Relaxed structures: CrRh2

In CrRh2, every Rh atom was replaced by Co, Ni or Au. Each began in the structure of CrRh2, and the atoms and the lattice relaxed within its symmetry.

CrRh2 (P63/mmc), relaxed in SG4 (VASP):
{"group": "P6_3/mmc", "cell": {"a": 2.64, "c": 12.744}, "sites": [["Cr", "2b", 0, 0, 0.25], ["Rh", "4f", "1/3", "2/3", 0.0928]]}

CrRh2 (P63/mmc), relaxed in vdW-DF2 (SIESTA):
{"group": "P6_3/mmc", "cell": {"a": 2.75, "c": 13.267}, "sites": [["Cr", "2b", 0, 0, 0.25], ["Rh", "4f", "1/3", "2/3", 0.0953]]}

CrCo2 (P63/mmc), relaxed in SG4 (VASP):
{"group": "P6_3/mmc", "cell": {"a": 2.449, "c": 11.926}, "sites": [["Co", "4f", "1/3", "2/3", 0.0863], ["Cr", "2b", 0, 0, 0.25]]}

CrCo2 (P63/mmc), relaxed in LDA (VASP):
{"group": "P6_3/mmc", "cell": {"a": 2.423, "c": 11.804}, "sites": [["Co", "4f", "1/3", "2/3", 0.0863], ["Cr", "2b", 0, 0, 0.25]]}

CrCo2 (P63/mmc), relaxed in r2SCAN (our DFT code):
{"group": "P6_3/mmc", "cell": {"a": 2.452, "c": 11.981}, "sites": [["Co", "4f", "1/3", "2/3", 0.0863], ["Cr", "2b", 0, 0, 0.25]]}

CrCo2 (P63/mmc), relaxed in HSE06 (our DFT code):
{"group": "P6_3/mmc", "cell": {"a": 2.428, "c": 12.012}, "sites": [["Co", "4f", "1/3", "2/3", 0.0865], ["Cr", "2b", 0, 0, 0.25]]}

CrCo2 (P63/mmc), relaxed in vdW-DF2 (SIESTA):
{"group": "P6_3/mmc", "cell": {"a": 2.537, "c": 12.327}, "sites": [["Co", "4f", "1/3", "2/3", 0.0877], ["Cr", "2b", 0, 0, 0.25]]}

CrNi2 (P63/mmc), spin-polarized, relaxed in PBEsol (our DFT code):
{"group": "P6_3/mmc", "cell": {"a": 2.468, "c": 12.065}, "sites": [["Cr", "2b", 0, 0, 0.25], ["Ni", "4f", "1/3", "2/3", 0.0854]]}

CrNi2 (P63/mmc), spin-polarized, relaxed in LDA (VASP):
{"group": "P6_3/mmc", "cell": {"a": 2.441, "c": 11.953}, "sites": [["Cr", "2b", 0, 0, 0.25], ["Ni", "4f", "1/3", "2/3", 0.0851]]}

CrNi2 (P63/mmc), spin-polarized, relaxed in r2SCAN (our DFT code) (doubtful):
{"group": "P6_3/mmc", "cell": {"a": 2.473, "c": 12.197}, "sites": [["Cr", "2b", 0, 0, 0.25], ["Ni", "4f", "1/3", "2/3", 0.085]]}

CrAu2 (P63/mmc), spin-polarized, not the ground state, relaxed in PBEsol (our DFT code):
{"group": "P6_3/mmc", "cell": {"a": 2.912, "c": 13.418}, "sites": [["Au", "4f", "1/3", "2/3", 0.0892], ["Cr", "2b", 0, 0, 0.25]]}

CrAu2 (P63/mmc), spin-polarized, not the ground state, relaxed in LDA (VASP) (doubtful):
{"group": "P6_3/mmc", "cell": {"a": 2.781, "c": 13.356}, "sites": [["Au", "4f", "1/3", "2/3", 0.0926], ["Cr", "2b", 0, 0, 0.25]]}

CrAu2 (P63/mmc), spin-polarized, not the ground state, relaxed in r2SCAN (our DFT code):
{"group": "P6_3/mmc", "cell": {"a": 2.982, "c": 13.501}, "sites": [["Au", "4f", "1/3", "2/3", 0.0888], ["Cr", "2b", 0, 0, 0.25]]}

CrAu2 (P63/mmc), spin-polarized, not the ground state, relaxed in HSE06 (our DFT code):
{"group": "P6_3/mmc", "cell": {"a": 2.973, "c": 13.754}, "sites": [["Au", "4f", "1/3", "2/3", 0.0875], ["Cr", "2b", 0, 0, 0.25]]}

CrNi2 (P63/mmc), held on the lattice of CrRh2, spin-polarized, relaxed in PBEsol (our DFT code):
{"group": "P6_3/mmc", "cell": {"a": 2.64, "c": 12.74}, "sites": [["Cr", "2b", 0, 0, 0.25], ["Ni", "4f", "1/3", "2/3", 0.0913]]}

CrNi2 (P63/mmc), held on the lattice of CrRh2, spin-polarized, relaxed in LDA (VASP) (doubtful):
{"group": "P6_3/mmc", "cell": {"a": 2.621, "c": 12.639}, "sites": [["Cr", "2b", 0, 0, 0.25], ["Ni", "4f", "1/3", "2/3", 0.0925]]}

CrNi2 (P63/mmc), held on the lattice of CrRh2, spin-polarized, relaxed in r2SCAN (our DFT code) (doubtful):
{"group": "P6_3/mmc", "cell": {"a": 2.652, "c": 12.818}, "sites": [["Cr", "2b", 0, 0, 0.25], ["Ni", "4f", "1/3", "2/3", 0.0855]]}

CrNi2 (P63/mmc), held on the lattice of CrRh2, spin-polarized, relaxed in HSE06 (our DFT code) (doubtful):
{"group": "P6_3/mmc", "cell": {"a": 2.63, "c": 12.799}, "sites": [["Cr", "2b", 0, 0, 0.25], ["Ni", "4f", "1/3", "2/3", 0.0837]]}
